Computed properties of ZrTiCoGe (Pmc21)

This crystal was built from Zr2CoGe (Pmc21) by replacing 50% of the Zr by Ti in an ordered pattern.

Method
We optimised the atoms and lattice with plane-wave r2SCAN in VASP, keeping the symmetry. We then ran the hybrid HSE06 (VASP) on the result. For comparison we relaxed it with PBEsol (VASP).

Computing times, on virtual CPUs of a shared Intel Xeon server
Method | k-points | One run
r2SCAN (VASP) | 11×8×6 | not given
r2SCAN (GPAW) | 11×8×6 | 6 min on 8 CPUs
PBEsol (VASP) | 11×8×6 | not given
MS-B86bl (VASP) | 11×8×6 | not given
HSE06 (VASP) | 10×6×6 | not given
One run is the wall time to compute the 8-atom cell from scratch, at fixed geometry with those k-points, plus any analysis of its bands, orbitals and charges, which differs between methods. HSE06 (VASP) takes its exact exchange from every second k-point along each axis.

A machine-learned potential finds that this structure, once disturbed, distorts and gains at least 7 meV per atom. The properties listed below are for a state with no moment on Co. HSE06 tends to make a metal's bands too wide and its moments too large, so a GGA is often nearer to measurement. The density of states is a broadened average over interpolated bands, and can be 20% or more from the value at the Fermi level itself.

Properties
Property | Method and value
Formation energy (eV/atom) | r2SCAN gives −0.519, PBEsol gives −0.580
Volume per atom (Å³) | r2SCAN gives 16.27, PBEsol gives 15.87
Density of states within 0.4 eV of E_F (states/eV per atom) | r2SCAN gives 0.80, HSE06 gives 0.51, PBEsol gives 0.91

It has no band gap in r2SCAN, and the states at the Fermi level are mainly Co d and Ti d. It has none in HSE06 either.

Stability
At 0 K, the machine-learned potential PET-OMat-S finds it unstable, with imaginary vibration in a supercell of 64 atoms (down to 82i cm⁻¹).

Structure
The crystal is orthorhombic (Pmc21). Its primitive cell in JSON:
{"lattice_angstrom": [[3.7012, 0.0, 0.0], [0.0, 5.2578, 0.0], [0.0, 0.0, 6.6897]], "species": ["Co", "Co", "Ge", "Ge", "Ti", "Ti", "Zr", "Zr"], "fractional": [[0.0, 0.4069, 0.621], [0.0, 0.5931, 0.121], [0.5, 0.1079, 0.7115], [0.5, 0.8921, 0.2115], [0.0, 0.1386, 0.9996], [0.0, 0.8614, 0.4996], [0.5, 0.3894, 0.3488], [0.5, 0.6106, 0.8488]]}